Relaxed structures: GaAl6N7

The amount of Si in GaAl6N7 was varied, by putting it in place of one Al atom (site 3 of 3) in cells of 28 and 14 atoms. In each cell the atoms and the lattice relaxed.

Si substituting for Al (site 3 of 3) in GaAl6N7 (Imm2), 8.33% Si, spin-polarized, relaxed in r2SCAN (VASP):
28
Lattice="-3.093 -0.0006 -4.3736 -3.0923 0.0006 4.3731 1.5466 10.8263 2.1883" pbc="T T T"
Al -1.547 1.562 -2.165
Al -1.549 4.632 -2.181
Al -1.567 7.706 -2.199
N -3.096 1.591 -1.105
N -3.094 4.647 -1.094
N -3.092 7.728 -1.104
Ga -3.08 0.005 -0.014
Ga -0.013 0.007 -0.014
Al -3.091 3.118 0.009
Al -0.003 3.127 0.01
Al -3.093 6.181 0.002
Al 0 6.19 0.018
Si 0.001 9.248 0.003
Al -3.092 9.252 -0.02
N -1.468 9.225 1.01
N -4.639 3.078 1.093
N -1.547 3.103 1.095
N -4.634 6.18 1.095
N -1.551 6.187 1.093
Al -1.547 1.575 2.194
Al -1.545 4.644 2.192
Al -1.524 7.71 2.174
N -3.09 1.598 3.269
N -3.092 4.671 3.28
N -3.091 7.829 3.302
N 0 10.823 3.348
N -3.092 10.725 3.395
N -1.623 9.225 5.384

Si substituting for Al (site 3 of 3) in GaAl6N7 (Imm2), 8.33% Si, spin-polarized, relaxed in PBEsol (VASP):
28
Lattice="-3.0984 -0.0009 -4.38 -3.0984 0.0005 4.38 1.5498 10.8445 2.1917" pbc="T T T"
Al -1.549 1.562 -2.17
Al -1.551 4.639 -2.186
Al -1.569 7.721 -2.198
N -3.102 1.581 -1.103
N -3.099 4.652 -1.097
N -3.098 7.742 -1.103
Ga -3.082 0.004 -0.007
Ga -0.017 0.008 -0.008
Al -3.096 3.119 0.008
Al -0.002 3.13 0.008
Al -3.098 6.187 -0.001
Al 0 6.2 0.016
Al -3.098 9.268 -0.02
N -1.47 9.249 1.015
N -4.647 3.082 1.095
N -1.55 3.108 1.095
N -4.642 6.194 1.097
N -1.554 6.202 1.096
Al -1.549 1.579 2.196
Al -1.547 4.652 2.194
Al -1.528 7.725 2.182
N -3.095 1.589 3.278
N -3.098 4.678 3.285
N -3.098 7.844 3.31
N 0.001 10.841 3.349
N -3.098 10.743 3.387
Si -3.098 9.268 4.379
N -1.627 9.249 5.395

Si substituting for Al (site 3 of 3) in GaAl6N7 (Imm2), 16.7% Si, relaxed in r2SCAN (VASP):
14
Lattice="-3.0918 0 0 0 -0.002 -4.3677 1.5459 -10.7764 -2.1888" pbc="T T T"
N 0 -7.712 -5.451
Al 0 -6.16 -4.353
Al 0 -3.095 -4.41
Al 0 -9.231 -4.344
N -1.546 -9.19 -3.281
N -1.546 -6.13 -3.269
N -1.546 -2.986 -3.275
N -1.546 -0.102 -3.17
Al -1.546 -7.665 -2.165
Al -1.546 -4.6 -2.168
Si -1.546 -1.582 -2.2
N 0 -1.588 -1.235
N 0 -4.626 -1.091
Ga 0 -0.003 -0.02

Si substituting for Al (site 3 of 3) in GaAl6N7 (Imm2), 16.7% Si, relaxed in PBEsol (VASP):
14
Lattice="-3.0985 0 0 0 -0.0024 -4.3671 1.5493 -10.8043 -2.1896" pbc="T T T"
N 0 -7.731 -5.451
Al 0 -6.174 -4.354
Al 0 -3.101 -4.397
Al 0 -9.253 -4.347
N -1.549 -9.228 -3.277
N -1.549 -6.151 -3.271
N -1.549 -2.994 -3.27
N -1.549 -0.099 -3.179
Al -1.549 -7.689 -2.166
Al -1.549 -4.618 -2.174
Si -1.549 -1.581 -2.209
N 0 -1.587 -1.233
N 0 -4.63 -1.091
Ga 0 -0.005 -0.013
